Trigonal ScFeAl2O6 from first principles

ScFeAl2O6 was built from LaYAl2O6 (P-3m1; itself made from YAlO3 by substitution) by replacing La by Sc, then replacing Y by Fe.

PBEsol: plane-wave DFT (VASP), gave the structure
PET-OMat-S: machine-learned potential, relaxed for itself
rSCAN: meta-GGA DFT (VASP), at the PBEsol geometry

Computing times, on virtual CPUs of a shared server
Method | k-points | One run
PBEsol (VASP) | 11×11×3 | 5.8 min on 2 CPUs
rSCAN (VASP) | 11×11×3 | 14 min on 2 CPUs
PET-OMat-S | n/a | under 1 s on 1 CPU
One run is the wall time to compute the 10-atom cell from scratch, at fixed geometry with those k-points, plus any analysis of its bands, orbitals and charges, which differs between methods.

Bulk ScFeAl2O6 was computed with parallel spins. At its relaxed geometry under PBEsol, one antiparallel start ends about 110 meV per magnetic atom lower, so the moment, gap and stability given are not the ground state's.

The crystal is trigonal (P-3m1). Its primitive cell in JSON:
{"lattice_angstrom": [[0.0, -2.7428, 1.5835], [0.0, 2.7428, 1.5835], [-11.5932, 0.0, 0.0]], "species": ["O", "O", "O", "O", "O", "O", "Al", "Al", "Fe", "Sc"], "fractional": [[0.6667, 0.3333, 0.915], [0.3333, 0.6667, 0.4105], [0.3333, 0.6667, 0.085], [0.6667, 0.3333, 0.5895], [0.0, 0.0, 0.7515], [0.0, 0.0, 0.2485], [0.3333, 0.6667, 0.2479], [0.6667, 0.3333, 0.7521], [0.0, 0.0, 0.0], [0.0, 0.0, 0.5]]}

Band gap (eV): PBEsol gives 0.13, rSCAN gives 1.21
Formation energy (eV/atom): PBEsol gives −2.717
Spin moment per atom (μB): PBEsol gives 0.50, rSCAN gives 0.50
Volume per atom (Å³): PBEsol gives 10.07, PET-OMat-S gives 10.34

The PBEsol gap is so narrow that the bands may be crossed or inverted.

At 0 K, PET-OMat-S finds no imaginary vibration in a supercell of 40 atoms.